Relaxed structures: BaGeAs2O8

One point defect at a time was put into BaGeAs2O8: O vacancy (site 1 of 3); O vacancy (site 2 of 3); As vacancy. The perfect cell has 36 atoms. Its lattice was held, and the atoms relaxed.

BaGeAs2O8 (C2/m), relaxed in HSE06:
{"group": "C2/m", "cell": {"a": 8.183, "b": 5.316, "c": 7.84, "beta": 94.24}, "sites": [["As", "4i", 0.1323, 0.5, 0.3064], ["Ba", "2a", 0, 0, 0], ["Ge", "2c", 0, 0, 0.5], ["O", "4i", 0.1883, 0.5, 0.1079], ["O", "4i", 0.2254, 0, 0.5294], ["O", "8j", 0.0105, 0.2427, 0.3237]]}

BaGeAs2O8 (C2/m), relaxed in r2SCAN+rVV10:
{"group": "C2/m", "cell": {"a": 8.018, "b": 5.318, "c": 7.753, "beta": 95.56}, "sites": [["As", "4i", 0.1259, 0.5, 0.3056], ["Ba", "2a", 0, 0, 0], ["Ge", "2c", 0, 0, 0.5], ["O", "4i", 0.183, 0.5, 0.1055], ["O", "4i", 0.2308, 0, 0.5213], ["O", "8j", 0.0003, 0.2427, 0.3207]]}

A neutral O vacancy (site 1 of 3) in BaGeAs2O8 (C2/m), 36-atom cell, relaxed in HSE06:
35
Lattice="-0.4961 0 7.8242 8.1824 0 -0.0876 -4.0912 7.9744 0.0438" pbc="T T T"
O 5.58 0 0.805
O 1.488 2.687 0.86
O -2.604 5.288 0.904
As 4.957 0 2.335
As 0.937 2.691 2.415
As 5.028 5.283 2.371
O 0.018 1.237 2.543
O 3.981 1.376 2.483
O -0.11 6.599 2.527
O 4.109 6.737 2.499
O -0.11 4.014 2.602
O 3.981 3.96 2.558
O 6.031 0 3.623
O 1.998 2.598 3.702
O -2.093 5.377 3.746
Ge 7.802 0 3.777
Ge 3.839 2.63 3.932
Ge -0.253 5.345 3.976
O 5.693 2.673 4.074
O 1.602 5.301 4.118
O -0.351 1.279 5.213
O 3.671 1.351 5.235
O 3.741 6.695 5.169
As 2.483 0 5.251
O -0.427 4.02 5.349
O 3.664 3.954 5.305
O -0.42 6.624 5.279
As -1.405 2.633 5.435
As 2.686 5.342 5.391
O 2.181 0 6.941
O 6.226 2.497 6.896
O 2.135 5.477 6.94
Ba 3.578 2.474 7.725
Ba -0.414 0 7.8
Ba -0.514 5.5 7.769

A neutral O vacancy (site 1 of 3) in BaGeAs2O8 (C2/m), 36-atom cell, relaxed in PBEsol:
35
Lattice="-0.5272 0 7.7518 8.0938 0 -0.1249 -4.0469 8.004 0.0625" pbc="T T T"
O 5.521 0 0.748
O 1.458 2.7 0.799
O -2.589 5.304 0.861
As 4.891 0 2.291
As 4.94 5.297 2.302
O 3.88 1.378 2.416
As 0.893 2.707 2.364
O 4.003 6.763 2.412
O -0.044 1.241 2.475
O -0.17 4.046 2.53
O 3.877 3.958 2.468
O -0.167 6.626 2.478
O 5.932 0 3.63
Ge 7.732 0 3.716
O 1.92 2.593 3.703
O -2.127 5.411 3.766
Ge 3.78 2.639 3.873
Ge -0.267 5.365 3.936
O 5.651 2.691 3.95
O 1.604 5.313 4.013
O 3.735 6.72 5.146
As 2.431 0 5.194
O -0.312 1.285 5.208
O 3.642 1.355 5.191
O -0.398 4.046 5.333
O 3.649 3.958 5.271
As 2.653 5.357 5.341
O -0.405 6.649 5.254
As -1.394 2.647 5.404
O 6.127 2.508 6.834
O 2.128 0 6.895
O 2.081 5.496 6.897
Ba 3.504 2.481 7.643
Ba -0.453 0 7.726
Ba -0.543 5.523 7.705

A neutral O vacancy (site 1 of 3) in BaGeAs2O8 (C2/m), 36-atom cell, relaxed in r2SCAN:
35
Lattice="-0.5432 0 7.7942 8.1051 0 -0.1414 -4.0525 7.9858 0.0707" pbc="T T T"
O 5.523 0 0.763
O 1.433 2.679 0.831
O -2.619 5.307 0.901
As 4.886 0 2.292
As 4.935 5.29 2.321
O 3.89 1.372 2.432
As 0.883 2.695 2.392
O -0.046 1.243 2.532
O 3.89 3.955 2.489
O -0.163 6.613 2.503
O 4.007 6.742 2.462
O -0.162 4.031 2.56
O 5.936 0 3.609
Ge 7.719 0 3.735
O 1.932 2.604 3.697
O -2.12 5.382 3.768
Ge 3.781 2.629 3.879
O 5.639 2.676 3.979
O 1.587 5.31 4.05
Ge -0.272 5.357 3.95
As 2.44 0 5.212
O -0.354 1.281 5.233
O 3.636 1.352 5.193
O 3.651 3.96 5.249
O 3.698 6.705 5.163
O -0.402 4.026 5.32
O -0.417 6.634 5.263
As -1.404 2.65 5.423
As 2.648 5.336 5.352
O 6.139 2.558 6.835
O 2.135 0 6.902
O 2.086 5.428 6.906
Ba 3.488 2.518 7.674
Ba -0.564 5.467 7.744
Ba -0.456 0 7.783

A neutral O vacancy (site 1 of 3) in BaGeAs2O8 (C2/m), 36-atom cell, relaxed in r2SCAN+rVV10:
35
Lattice="-0.5765 0 7.7316 8.016 0 -0.1812 -4.008 7.9763 0.0906" pbc="T T T"
O 5.453 0 0.722
O 1.397 2.681 0.797
O -2.611 5.295 0.888
As 4.811 0 2.248
As 4.848 5.281 2.266
O 3.803 1.366 2.384
As 0.84 2.695 2.356
O 3.804 3.945 2.43
O 3.925 6.733 2.412
O -0.083 1.244 2.502
O -0.204 4.031 2.52
O -0.205 6.611 2.475
O 5.849 0 3.575
Ge 7.639 0 3.676
O 1.874 2.607 3.675
Ge 3.72 2.624 3.824
O -2.134 5.37 3.766
O 5.575 2.669 3.894
Ge -0.288 5.352 3.914
O 1.567 5.308 3.984
O 3.588 1.345 5.136
O 3.662 6.693 5.122
As 2.392 0 5.156
O -0.346 1.284 5.213
O 3.621 3.954 5.192
O -0.42 6.631 5.227
O -0.387 4.022 5.283
As 2.613 5.325 5.3
As -1.395 2.651 5.391
O 2.079 0 6.842
O 6.048 2.572 6.76
O 2.04 5.404 6.851
Ba 3.41 2.528 7.595
Ba -0.496 0 7.724
Ba -0.598 5.448 7.685

A neutral O vacancy (site 2 of 3) in BaGeAs2O8 (C2/m), 36-atom cell, relaxed in HSE06:
35
Lattice="-0.4961 0 7.8242 8.1824 0 -0.0876 -4.0912 7.9744 0.0438" pbc="T T T"
Ba 4.197 2.794 -0.015
Ba 0.106 5.18 0.029
O 5.465 0 0.752
O 1.532 2.765 0.825
O -2.559 5.21 0.869
As 4.989 0 2.349
As 5.037 5.285 2.336
O -0.044 1.299 2.444
As 0.945 2.69 2.38
O 4.048 6.675 2.4
O 4.011 1.38 2.495
O 4.006 3.944 2.527
O -0.081 6.595 2.539
O -0.085 4.03 2.571
O 6.159 0 3.539
O 1.999 2.676 3.671
O -2.093 5.299 3.715
Ge -0.171 0 3.831
Ge 3.819 2.612 3.926
O 1.625 0 4.04
Ge -0.273 5.362 3.97
O 5.662 2.642 4.101
O 1.571 5.333 4.145
O -0.381 1.28 5.241
O 3.71 6.694 5.197
O 3.616 1.364 5.287
O -0.427 4.019 5.323
O 3.664 3.956 5.279
O -0.475 6.611 5.33
As -1.401 2.629 5.421
As 2.69 5.345 5.378
As 2.508 0 5.527
O 6.255 2.559 6.911
O 2.163 5.415 6.954
Ba 7.421 0 7.687

A neutral O vacancy (site 2 of 3) in BaGeAs2O8 (C2/m), 36-atom cell, relaxed in PBEsol:
35
Lattice="-0.5272 0 7.7518 8.0938 0 -0.1249 -4.0469 8.004 0.0625" pbc="T T T"
Ba 4.157 2.803 -0.027
Ba 0.11 5.201 0.035
O 5.375 0 0.68
O 1.507 2.789 0.781
O -2.54 5.215 0.843
As 4.896 0 2.293
As 0.904 2.702 2.344
As 4.951 5.302 2.281
O 3.943 6.706 2.319
O -0.104 1.298 2.382
O 3.901 1.393 2.419
O -0.154 4.047 2.523
O 3.893 3.957 2.46
O -0.146 6.611 2.481
O 6.038 0 3.536
O 1.917 2.682 3.691
Ge -0.182 0 3.788
O -2.13 5.322 3.754
O 1.633 0 3.94
Ge 3.761 2.623 3.875
Ge -0.286 5.381 3.938
O 5.625 2.653 3.971
O 1.578 5.351 4.034
O -0.346 1.276 5.226
O 3.656 3.966 5.248
O 3.701 6.728 5.164
O 3.605 1.374 5.257
O -0.391 4.038 5.31
As 2.662 5.366 5.324
O -0.442 6.63 5.319
As -1.385 2.638 5.387
As 2.47 0 5.475
O 6.165 2.566 6.848
O 2.118 5.438 6.911
Ba 7.286 0 7.563

A neutral O vacancy (site 2 of 3) in BaGeAs2O8 (C2/m), 36-atom cell, relaxed in r2SCAN:
35
Lattice="-0.5432 0 7.7942 8.1051 0 -0.1414 -4.0525 7.9858 0.0707" pbc="T T T"
Ba 4.147 2.786 -0.049
Ba 0.095 5.199 0.022
O 5.393 0 0.704
O 1.478 2.733 0.803
O -2.574 5.253 0.874
As 4.904 0 2.305
As 4.944 5.301 2.294
O -0.115 1.3 2.444
O 3.915 1.382 2.439
As 0.891 2.685 2.364
O 3.937 6.686 2.373
O 3.913 3.949 2.469
O -0.139 4.037 2.54
O -0.138 6.604 2.51
O 6.043 0 3.534
O 1.933 2.676 3.674
O -2.12 5.31 3.745
Ge -0.204 0 3.835
Ge 3.764 2.618 3.874
Ge -0.289 5.368 3.945
O 1.603 0 3.997
O 5.614 2.648 4
O 1.562 5.338 4.071
O 3.603 1.364 5.242
O 3.648 3.962 5.231
O 3.674 6.705 5.18
O -0.378 1.28 5.251
O -0.404 4.024 5.301
As 2.654 5.345 5.338
O -0.45 6.621 5.313
As -1.399 2.641 5.409
As 2.487 0 5.492
O 6.166 2.597 6.846
O 2.114 5.389 6.916
Ba 7.329 0 7.615

A neutral O vacancy (site 2 of 3) in BaGeAs2O8 (C2/m), 36-atom cell, relaxed in r2SCAN+rVV10:
35
Lattice="-0.5765 0 7.7316 8.016 0 -0.1812 -4.008 7.9763 0.0906" pbc="T T T"
Ba 4.096 2.771 -0.073
Ba 0.088 5.205 0.017
O 5.317 0 0.659
O 1.44 2.707 0.776
O -2.568 5.269 0.867
As 4.854 5.299 2.244
As 4.818 0 2.256
As 0.846 2.678 2.335
O 3.842 6.677 2.333
O -0.166 1.299 2.424
O 3.826 1.38 2.384
O 3.828 3.944 2.412
O -0.18 4.032 2.502
O -0.182 6.597 2.475
O 5.934 0 3.507
O 1.874 2.672 3.657
O -2.134 5.304 3.748
Ge -0.225 0 3.813
Ge 3.706 2.615 3.819
O 1.583 0 3.941
O 5.555 2.645 3.909
Ge -0.302 5.361 3.91
O 1.547 5.331 3.999
O 3.637 6.698 5.14
O -0.371 1.279 5.23
O 3.574 1.361 5.189
O 3.62 3.958 5.173
O -0.388 4.018 5.263
As 2.619 5.334 5.285
O -0.434 6.615 5.279
As 2.457 0 5.442
As -1.389 2.642 5.376
O 6.074 2.611 6.768
O 2.066 5.365 6.859
Ba 7.229 0 7.519

A neutral As vacancy in BaGeAs2O8 (C2/m), 36-atom cell, spin-polarized, relaxed in HSE06:
35
Lattice="-0.4961 0 7.8242 8.1824 0 -0.0876 -4.0912 7.9744 0.0438" pbc="T T T"
Ba 4.178 2.762 0.062
Ba 0.086 5.213 0.106
O 5.427 0 0.806
O 1.528 2.778 0.917
O -2.563 5.197 0.961
As 4.951 0 2.4
O -0.185 1.353 2.444
As 4.986 5.296 2.411
O 3.906 6.622 2.4
O 3.974 1.376 2.535
As 0.895 2.678 2.454
O 3.985 3.929 2.613
O -0.117 6.598 2.579
O -0.106 4.046 2.657
O 6.096 0 3.612
O 1.516 0 3.681
Ge 7.924 0 3.764
O 1.953 2.633 3.759
O -2.138 5.341 3.803
Ge 3.774 2.566 3.971
Ge -0.318 5.409 4.015
O 5.616 2.65 4.188
O 1.525 5.325 4.232
O 3.704 6.666 5.219
O -0.387 1.308 5.263
O 2.985 0 5.407
O 3.797 1.173 5.382
O 3.582 3.871 5.365
O -0.509 4.104 5.409
As 2.674 5.323 5.438
O -0.295 6.802 5.425
As -1.417 2.652 5.482
O 6.26 2.557 6.977
O 2.168 5.418 7.02
Ba 7.363 0 7.71

A neutral As vacancy in BaGeAs2O8 (C2/m), 36-atom cell, spin-polarized, relaxed in PBEsol:
35
Lattice="-0.5272 0 7.7518 8.0938 0 -0.1249 -4.0469 8.004 0.0625" pbc="T T T"
Ba 4.137 2.777 0.055
Ba 0.09 5.227 0.118
O 5.36 0 0.743
O 1.502 2.76 0.86
O -2.545 5.244 0.922
As 4.901 5.339 2.344
O 3.771 6.638 2.339
As 4.895 0 2.358
O -0.276 1.366 2.401
As 0.855 2.665 2.406
O 3.886 1.386 2.463
O 3.893 3.942 2.518
O -0.16 6.618 2.525
O -0.154 4.062 2.58
O 1.533 0 3.595
O 6.005 0 3.626
Ge -0.215 0 3.827
O 1.878 2.667 3.763
O -2.169 5.337 3.825
Ge 3.717 2.603 3.891
Ge -0.33 5.401 3.953
O 5.574 2.644 4.073
O 1.527 5.361 4.135
O 3.698 6.696 5.216
O 2.897 0 5.329
O 3.716 1.171 5.327
O -0.349 1.308 5.279
O 3.574 3.879 5.323
O -0.473 4.125 5.385
As 2.646 5.346 5.396
O -0.331 6.833 5.39
As -1.401 2.658 5.458
O 6.156 2.585 6.922
O 2.109 5.419 6.985
Ba 7.26 0 7.611

A neutral As vacancy in BaGeAs2O8 (C2/m), 36-atom cell, spin-polarized, relaxed in r2SCAN:
35
Lattice="-0.5432 0 7.7942 8.1051 0 -0.1414 -4.0525 7.9858 0.0707" pbc="T T T"
Ba 4.127 2.748 0.025
Ba 0.074 5.238 0.096
O 5.362 0 0.765
O 1.474 2.729 0.888
O -2.579 5.256 0.959
As 4.883 0 2.365
As 0.842 2.668 2.432
As 4.894 5.318 2.362
O 3.786 6.624 2.382
O -0.267 1.361 2.453
O 3.889 1.376 2.487
O 3.903 3.931 2.542
O -0.15 4.055 2.613
O -0.163 6.61 2.558
O 1.501 0 3.624
O 5.997 0 3.614
O 1.89 2.649 3.755
O -2.163 5.337 3.825
Ge -0.261 0 3.861
Ge 3.718 2.583 3.91
Ge -0.334 5.403 3.981
O 5.568 2.644 4.096
O 1.515 5.342 4.167
O 3.68 6.679 5.212
O 3.734 1.187 5.337
O -0.373 1.307 5.283
O 3.571 3.882 5.313
O 2.907 0 5.354
O -0.481 4.104 5.383
As 2.643 5.329 5.403
O -0.318 6.799 5.408
As -1.41 2.657 5.474
O 6.168 2.593 6.914
O 2.116 5.393 6.985
Ba 7.283 0 7.651

A neutral As vacancy in BaGeAs2O8 (C2/m), 36-atom cell, spin-polarized, relaxed in r2SCAN+rVV10:
35
Lattice="-0.5765 0 7.7316 8.016 0 -0.1812 -4.008 7.9763 0.0906" pbc="T T T"
Ba 7.765 0 -0.169
Ba 4.075 2.725 -0.002
Ba 0.067 5.252 0.089
O 5.288 0 0.722
O 1.433 2.698 0.859
O -2.575 5.279 0.949
As 4.805 0 2.322
As 4.804 5.316 2.311
O 3.685 6.613 2.349
O -0.323 1.364 2.439
O 3.808 1.373 2.436
As 0.796 2.66 2.402
O 3.821 3.923 2.482
O -0.2 6.603 2.527
O -0.187 4.054 2.572
O 1.483 0 3.545
O 5.897 0 3.591
O 1.832 2.647 3.734
Ge -0.271 0 3.841
O -2.176 5.329 3.825
Ge 3.66 2.581 3.855
Ge -0.348 5.395 3.946
O 5.508 2.637 4.01
O 1.5 5.339 4.101
O 3.653 6.673 5.173
O 2.852 0 5.289
O 3.681 1.185 5.281
O -0.355 1.303 5.263
O 3.545 3.88 5.255
O -0.463 4.096 5.345
As -1.396 2.653 5.442
As 2.612 5.323 5.352
O -0.327 6.791 5.371
O 6.077 2.597 6.836
O 2.069 5.379 6.927
